Orthorhombic TaFeB2 from first principles

This crystal was built from MoNiB2 (Pnma) by replacing Ni by Fe, then replacing Mo by Ta.

Method
VASP relaxed the cell in r2SCAN, with PBE PAW potentials (B, Fe, Ta_pv), a 520 eV cutoff, Gaussian smearing of 0.1 eV. A copy was also relaxed with PBEsol (VASP) and the machine-learned potential PET-OMat-S.

Computing times, on virtual CPUs of a shared Intel Xeon server
Method | k-points | One run
r2SCAN (VASP) | 6×10×4 | 2.3 min on 6 CPUs
PBEsol (VASP) | 6×10×4 | 2.5 min on 4 CPUs
PET-OMat-S | n/a | under 1 s on 1 CPU
One run is the wall time to compute the 16-atom cell from scratch, at fixed geometry with those k-points, plus any analysis of its bands, orbitals and charges, which differs between methods.

The properties listed below are for a state with no moment on Fe. The density of states is a broadened average over interpolated bands, and can be 20% or more from the value at the Fermi level itself.

Properties
Method | Formation energy (eV/atom) | Volume per atom (Å³) | Bulk modulus (GPa) | Density of states within 0.4 eV of E_F (states/eV per atom)
r2SCAN | −0.488 | 9.53 | n/a | 0.51
PBEsol | −0.657 | 9.44 | n/a | 0.56
PET-OMat-S | −0.594 | 9.70 | 276 | n/a

It has no band gap in r2SCAN, and the states at the Fermi level are mainly Fe d.

Stability
At 0 K, PET-OMat-S finds no imaginary vibration in a supercell of 64 atoms.

Structure
The crystal is orthorhombic (Pnma). Its primitive cell in extended XYZ format, in Å:
16
Lattice="5.3356 0 0 0 3.3043 0 0 0 8.6462" pbc="T T T"
B 2.812 0.826 1.417
B 2.523 2.478 7.229
B 5.191 2.478 5.74
B 0.144 0.826 2.906
B 3.704 0.826 2.976
B 1.632 2.478 5.671
B 4.3 2.478 7.299
B 1.036 0.826 1.348
Fe 3.401 0.826 8.087
Fe 1.935 2.478 0.559
Fe 4.603 2.478 3.764
Fe 0.733 0.826 4.882
Ta 3.371 0.826 5.506
Ta 1.965 2.478 3.14
Ta 4.632 2.478 1.183
Ta 0.703 0.826 7.463